Tetragonal V2AuCu from first principles

The starting structure is a calculated one from the Alexandria database (agm005795533).

How was it computed?
The geometry is from r2SCAN (our DFT code, 500 eV cutoff) under symmetry constraints. Values from PBEsol (our DFT code) follow a separate relaxation.

Computing times, on virtual CPUs of a shared AMD EPYC server
Method | k-points | One run
r2SCAN (our DFT code) | 12×12×6 | 47 s on 1 CPU
PBEsol (our DFT code) | 12×12×6 | 30 s on 1 CPU
MS2 (GPAW) | 12×12×6 | not given
HSE06 (our DFT code) | 10×10×5 | 73 s on 2 CPUs
RPA@r2SCAN (VASP) | n/a | not given
One run is the wall time to compute the 4-atom cell from scratch, at fixed geometry with those k-points, plus any analysis of its bands, orbitals and charges, which differs between methods. The RPA's time for a cell covers about twenty starts of its program, on the primitive cell and several k-meshes, which count as one run.

The plasma energy is the unscreened one, from the bands' slopes on the Fermi surface, which was sampled on a fine grid of its own, and not on the k-mesh. It is not the plasmon's energy, which is shifted by transitions between bands. Among metals that have been measured, Drude fits to optical data mostly come within 10% of such values for simple and noble metals. They are up to about 40% lower for transition metals and their compounds, and lower still for strongly correlated ones. The mean over directions is a root mean square. Spin-orbit coupling can matter with Au: in tests on metals with 5d elements, it lowered the plasma energy by 5% typically and 17% at most. The resistivity is only the part that phonons cause in a perfect, ordered crystal, by the Boltzmann equation with harmonic phonons and no thermal expansion. In tests, half of 74 compounds measured 1.1 to 2 times r2SCAN's value, or 1.2 to 2.1 times PBEsol's, in part from their defects. A quarter measured more, carbides often several times as much, and a few about a third less than was computed. Spin-orbit coupling is left out, and can matter with Au: in tests with Ta, W, Re, Ir and Pt, leaving it out put the resistivity 4 to 36% low. With a mean free path under about 3 nm a real metal's resistivity begins to saturate. That is left out, and may be why PBEsol puts titanium's and vanadium's about 25% high. Vanadium's is 60% high in r2SCAN, which makes its coupling too strong. The mean over directions is the inverse of the mean conductivity, and is near a polycrystal's value.

Where are the atoms?
The crystal is tetragonal, P4mm (No. 99), with a = 3.116 Å, c = 5.732 Å. Its sites are V 1a (0, 0, 0.998), 1b (1/2, 1/2, 0.219); Cu 1a (0, 0, 0.459); Au 1b (1/2, 1/2, 0.714).

What does the calculation predict?
Property | Method and value
Formation energy (eV/atom) | r2SCAN gives 0.019, PBEsol gives 0.019
Volume per atom (Å³) | r2SCAN gives 13.91, PBEsol gives 13.65
Resistivity from phonons at 300 K (mean over directions), in μΩ cm | PBEsol gives 67.4
Drude plasma energy (mean over directions), in eV | r2SCAN gives 4.40, PBEsol gives 4.29

It has no band gap in r2SCAN, and the states at the Fermi level are mainly V d. It has none in HSE06 either.

What is known of its stability?
At 0 K, r2SCAN finds no imaginary vibration in a supercell of 128 atoms. The RPA's numerical error is about 5 meV per atom in a crystal with a clear gap and 15 in one without, or at times three times that, so it doesn't resolve smaller differences. In RPA@r2SCAN (VASP), at the r2SCAN geometry, this crystal's formation energy from the elements is 0.005 eV/atom.